Relaxed structures: MgB2

The amount of Cu in MgB2 was varied, by putting it in place of one Mg atom in cells of 72, 48 and 24 atoms. In each cell the atoms and the lattice relaxed.

MgB2 (P6/mmm), relaxed in PBEsol+D3(BJ) (GPAW):
{"group": "P6/mmm", "cell": {"a": 3.043, "c": 3.446}, "sites": [["B", "2d", "1/3", "2/3", 0.5], ["Mg", "1a", 0, 0, 0]]}

MgB2 (P6/mmm), relaxed in HSE12 (our DFT code):
{"group": "P6/mmm", "cell": {"a": 3.069, "c": 3.491}, "sites": [["B", "2d", "1/3", "2/3", 0.5], ["Mg", "1a", 0, 0, 0]]}

Cu substituting for Mg in MgB2 (P6/mmm), 4.17% Cu, relaxed in r2SCAN (our DFT code):
{"group": "R-3m", "cell": {"a": 10.621, "c": 20.984}, "sites": [["B", "36i", 0, 0.333, 0.0828], ["B", "36i", 0, 0.1669, 0.5835], ["B", "36i", 0, 0.1668, 0.7501], ["B", "36i", 0.0001, 0.1654, 0.9167], ["Cu", "3a", 0, 0, 0], ["Mg", "3b", 0, 0, 0.5], ["Mg", "6c", 0, 0, 0.1667], ["Mg", "6c", 0, 0, 0.3333], ["Mg", "9d", 0, 0.5, 0.5], ["Mg", "9e", 0, 0.5, 0], ["Mg", "18h", 0.0002, 0.5001, 0.1666], ["Mg", "18h", 0.0021, 0.501, 0.6666]]}

Cu substituting for Mg in MgB2 (P6/mmm), 4.17% Cu, relaxed in PBEsol (our DFT code):
{"group": "R-3m", "cell": {"a": 10.6, "c": 20.914}, "sites": [["B", "36i", 0, 0.1668, 0.7501], ["B", "36i", 0, 0.1669, 0.4165], ["B", "36i", 0, 0.3329, 0.0827], ["B", "36i", 0.0001, 0.1653, 0.9169], ["Cu", "3a", 0, 0, 0], ["Mg", "3b", 0, 0, 0.5], ["Mg", "6c", 0, 0, 0.1666], ["Mg", "6c", 0, 0, 0.3332], ["Mg", "9d", 0, 0.5, 0.5], ["Mg", "9e", 0, 0.5, 0], ["Mg", "18h", 0.0001, 0.5001, 0.1666], ["Mg", "18h", 0.002, 0.501, 0.6666]]}

Cu substituting for Mg in MgB2 (P6/mmm), 4.17% Cu, relaxed in HSE06 (our DFT code):
{"group": "R-3m", "cell": {"a": 10.618, "c": 20.965}, "sites": [["B", "36i", 0, 0.3331, 0.0828], ["B", "36i", 0.0001, 0.1668, 0.75], ["B", "36i", 0.0001, 0.1668, 0.5835], ["B", "36i", 0.0001, 0.1655, 0.9164], ["Cu", "3a", 0, 0, 0], ["Mg", "3b", 0, 0, 0.5], ["Mg", "6c", 0, 0, 0.1667], ["Mg", "6c", 0, 0, 0.3333], ["Mg", "9d", 0, 0.5, 0.5], ["Mg", "9e", 0, 0.5, 0], ["Mg", "18h", 0.0004, 0.5002, 0.1665], ["Mg", "18h", 0.0025, 0.5012, 0.6666]]}

Cu substituting for Mg in MgB2 (P6/mmm), 4.17% Cu, relaxed in HSE12 (our DFT code):
{"group": "R-3m", "cell": {"a": 10.613, "c": 20.933}, "sites": [["B", "36i", 0, 0.3331, 0.0828], ["B", "36i", 0.0001, 0.1668, 0.7499], ["B", "36i", 0.0001, 0.1669, 0.5835], ["B", "36i", 0.0001, 0.1655, 0.9163], ["Cu", "3a", 0, 0, 0], ["Mg", "3b", 0, 0, 0.5], ["Mg", "6c", 0, 0, 0.1667], ["Mg", "6c", 0, 0, 0.3334], ["Mg", "9d", 0, 0.5, 0.5], ["Mg", "9e", 0, 0.5, 0], ["Mg", "18h", 0.0005, 0.5002, 0.1665], ["Mg", "18h", 0.0024, 0.5012, 0.6666]]}

Cu substituting for Mg in MgB2 (P6/mmm), 6.25% Cu, relaxed in r2SCAN (our DFT code):
{"group": "Fmmm", "cell": {"a": 10.609, "b": 12.249, "c": 13.991}, "sites": [["B", "16n", 0.1655, 0, 0.1249], ["B", "16n", 0.1671, 0, 0.3753], ["B", "32p", 0.0827, 0.1242, 0.1252], ["B", "32p", 0.0832, 0.1251, 0.3753], ["B", "32p", 0.1667, 0.2498, 0.1238], ["Cu", "4a", 0, 0, 0], ["Mg", "4b", 0, 0, 0.5], ["Mg", "8c", 0, 0.25, 0.25], ["Mg", "8h", 0, 0.2482, 0], ["Mg", "8i", 0, 0, 0.2503], ["Mg", "16k", 0.25, 0.1256, 0.25], ["Mg", "16o", 0.2488, 0.1244, 0]]}

Cu substituting for Mg in MgB2 (P6/mmm), 6.25% Cu, relaxed in PBEsol (our DFT code):
{"group": "Fmmm", "cell": {"a": 10.585, "b": 12.225, "c": 13.936}, "sites": [["B", "16n", 0.1652, 0, 0.1245], ["B", "16n", 0.1671, 0, 0.3752], ["B", "32p", 0.0827, 0.1241, 0.1249], ["B", "32p", 0.0833, 0.1251, 0.3752], ["B", "32p", 0.1666, 0.2497, 0.1238], ["Cu", "4a", 0, 0, 0], ["Mg", "4b", 0, 0, 0.5], ["Mg", "8c", 0, 0.25, 0.25], ["Mg", "8h", 0, 0.2484, 0], ["Mg", "8i", 0, 0, 0.2502], ["Mg", "16k", 0.25, 0.1255, 0.25], ["Mg", "16o", 0.2488, 0.1244, 0]]}

Cu substituting for Mg in MgB2 (P6/mmm), 6.25% Cu, relaxed in HSE06 (our DFT code):
{"group": "Fmmm", "cell": {"a": 10.605, "b": 12.248, "c": 13.98}, "sites": [["B", "16n", 0.1659, 0, 0.1255], ["B", "16n", 0.1671, 0, 0.3753], ["B", "32p", 0.0824, 0.1242, 0.1257], ["B", "32p", 0.0829, 0.1251, 0.3755], ["B", "32p", 0.167, 0.2498, 0.1237], ["Cu", "4a", 0, 0, 0], ["Mg", "4b", 0, 0, 0.5], ["Mg", "8c", 0, 0.25, 0.25], ["Mg", "8h", 0, 0.2478, 0], ["Mg", "8i", 0, 0, 0.2503], ["Mg", "16k", 0.25, 0.1257, 0.25], ["Mg", "16o", 0.2485, 0.1243, 0]]}

Cu substituting for Mg in MgB2 (P6/mmm), 6.25% Cu, relaxed in HSE12 (our DFT code):
{"group": "Fmmm", "cell": {"a": 10.594, "b": 12.252, "c": 13.956}, "sites": [["B", "16n", 0.1656, 0, 0.1256], ["B", "16n", 0.1669, 0, 0.3754], ["B", "32p", 0.0826, 0.1242, 0.1258], ["B", "32p", 0.0832, 0.1251, 0.3756], ["B", "32p", 0.1668, 0.2499, 0.1237], ["Cu", "4a", 0, 0, 0], ["Mg", "4b", 0, 0, 0.5], ["Mg", "8c", 0, 0.25, 0.25], ["Mg", "8h", 0, 0.2477, 0], ["Mg", "8i", 0, 0, 0.2503], ["Mg", "16k", 0.25, 0.1257, 0.25], ["Mg", "16o", 0.2485, 0.1243, 0]]}

Cu substituting for Mg in MgB2 (P6/mmm), 12.5% Cu, relaxed in r2SCAN (our DFT code):
{"group": "P6/mmm", "cell": {"a": 6.112, "c": 6.965}, "sites": [["B", "4h", "1/3", "2/3", 0.2443], ["B", "12o", 0.1656, 0.3312, 0.2495], ["Cu", "1a", 0, 0, 0], ["Mg", "1b", 0, 0, 0.5], ["Mg", "3f", 0, 0.5, 0], ["Mg", "3g", 0, 0.5, 0.5]]}

Cu substituting for Mg in MgB2 (P6/mmm), 12.5% Cu, relaxed in PBEsol (our DFT code):
{"group": "P6/mmm", "cell": {"a": 6.099, "c": 6.931}, "sites": [["B", "4h", "1/3", "2/3", 0.2439], ["B", "12o", 0.1656, 0.3311, 0.249], ["Cu", "1a", 0, 0, 0], ["Mg", "1b", 0, 0, 0.5], ["Mg", "3f", 0, 0.5, 0], ["Mg", "3g", 0, 0.5, 0.5]]}

Cu substituting for Mg in MgB2 (P6/mmm), 12.5% Cu, relaxed in PBEsol+D3(BJ) (GPAW):
{"group": "P6/mmm", "cell": {"a": 6.056, "c": 6.843}, "sites": [["B", "4h", "1/3", "2/3", 0.2436], ["B", "12o", 0.1656, 0.3312, 0.2486], ["Cu", "1a", 0, 0, 0], ["Mg", "1b", 0, 0, 0.5], ["Mg", "3f", 0, 0.5, 0], ["Mg", "3g", 0, 0.5, 0.5]]}

Cu substituting for Mg in MgB2 (P6/mmm), 12.5% Cu, relaxed in SCAN (VASP):
{"group": "P6/mmm", "cell": {"a": 6.096, "c": 6.937}, "sites": [["B", "4h", "1/3", "2/3", 0.2438], ["B", "12o", 0.1655, 0.331, 0.2494], ["Cu", "1a", 0, 0, 0], ["Mg", "1b", 0, 0, 0.5], ["Mg", "3f", 0, 0.5, 0], ["Mg", "3g", 0, 0.5, 0.5]]}

Cu substituting for Mg in MgB2 (P6/mmm), 12.5% Cu, relaxed in HSE06 (our DFT code):
{"group": "P6/mmm", "cell": {"a": 6.112, "c": 6.962}, "sites": [["B", "4h", "1/3", "2/3", 0.244], ["B", "12o", 0.1657, 0.3315, 0.2501], ["Cu", "1a", 0, 0, 0], ["Mg", "1b", 0, 0, 0.5], ["Mg", "3f", 0, 0.5, 0], ["Mg", "3g", 0, 0.5, 0.5]]}

Cu substituting for Mg in MgB2 (P6/mmm), 12.5% Cu, relaxed in HSE12 (our DFT code):
{"group": "P6/mmm", "cell": {"a": 6.109, "c": 6.953}, "sites": [["B", "4h", "1/3", "2/3", 0.2441], ["B", "12o", 0.1658, 0.3315, 0.2502], ["Cu", "1a", 0, 0, 0], ["Mg", "1b", 0, 0, 0.5], ["Mg", "3f", 0, 0.5, 0], ["Mg", "3g", 0, 0.5, 0.5]]}
